Relaxed structures: Ge3SeTe2

In Ge3SeTe2, every Ge atom was replaced by Cd, Sn or Pb. Each began in the structure of Ge3SeTe2, and the atoms and the lattice relaxed within its symmetry.

Ge3SeTe2 (Immm), unstable to distortion according to a learned potential, relaxed in r2SCAN0 (VASP):
{"group": "Immm", "cell": {"a": 4.118, "b": 5.852, "c": 12.362}, "sites": [["Ge", "2a", 0, 0, 0], ["Ge", "4i", 0, 0, 0.3429], ["Se", "2d", 0, 0.5, 0], ["Te", "4j", 0, 0.5, 0.3296]]}

Ge3SeTe2 (Immm), unstable to distortion according to a learned potential, relaxed in AM05 (SIESTA):
{"group": "Immm", "cell": {"a": 4.144, "b": 5.877, "c": 12.423}, "sites": [["Ge", "2a", 0, 0, 0], ["Ge", "4i", 0, 0, 0.3426], ["Se", "2d", 0, 0.5, 0], ["Te", "4j", 0, 0.5, 0.3296]]}

Cd3SeTe2 (Immm), unstable to distortion according to a learned potential, relaxed in AM05 (SIESTA):
{"group": "Immm", "cell": {"a": 4.159, "b": 5.933, "c": 12.64}, "sites": [["Cd", "2a", 0, 0, 0], ["Cd", "4i", 0, 0, 0.3472], ["Se", "2d", 0, 0.5, 0], ["Te", "4j", 0, 0.5, 0.3315]]}

Sn3SeTe2 (Immm), relaxed in AM05 (SIESTA):
{"group": "Immm", "cell": {"a": 4.411, "b": 6.254, "c": 13.214}, "sites": [["Se", "2d", 0, 0.5, 0], ["Sn", "2a", 0, 0, 0], ["Sn", "4i", 0, 0, 0.3432], ["Te", "4j", 0, 0.5, 0.3289]]}

Pb3SeTe2 (Immm), relaxed in r2SCAN0 (VASP):
{"group": "Immm", "cell": {"a": 4.507, "b": 6.407, "c": 13.557}, "sites": [["Pb", "2a", 0, 0, 0], ["Pb", "4i", 0, 0, 0.3439], ["Se", "2d", 0, 0.5, 0], ["Te", "4j", 0, 0.5, 0.3296]]}

Pb3SeTe2 (Immm), relaxed in AM05 (SIESTA):
{"group": "Immm", "cell": {"a": 4.511, "b": 6.404, "c": 13.554}, "sites": [["Pb", "2a", 0, 0, 0], ["Pb", "4i", 0, 0, 0.3435], ["Se", "2d", 0, 0.5, 0], ["Te", "4j", 0, 0.5, 0.3294]]}

Sn3SeTe2 (Immm), held on the lattice of Ge3SeTe2, relaxed in r2SCAN (VASP):
{"group": "Immm", "cell": {"a": 4.142, "b": 5.87, "c": 12.4}, "sites": [["Se", "2d", 0, 0.5, 0], ["Sn", "2a", 0, 0, 0], ["Sn", "4i", 0, 0, 0.3448], ["Te", "4j", 0, 0.5, 0.3274]]}

Sn3SeTe2 (Immm), held on the lattice of Ge3SeTe2, relaxed in PBEsol (VASP):
{"group": "Immm", "cell": {"a": 4.098, "b": 5.807, "c": 12.272}, "sites": [["Se", "2d", 0, 0.5, 0], ["Sn", "2a", 0, 0, 0], ["Sn", "4i", 0, 0, 0.3457], ["Te", "4j", 0, 0.5, 0.3267]]}

Sn3SeTe2 (Immm), held on the lattice of Ge3SeTe2, relaxed in AM05 (SIESTA):
{"group": "Immm", "cell": {"a": 4.146, "b": 5.876, "c": 12.43}, "sites": [["Se", "2d", 0, 0.5, 0], ["Sn", "2a", 0, 0, 0], ["Sn", "4i", 0, 0, 0.3443], ["Te", "4j", 0, 0.5, 0.3275]]}
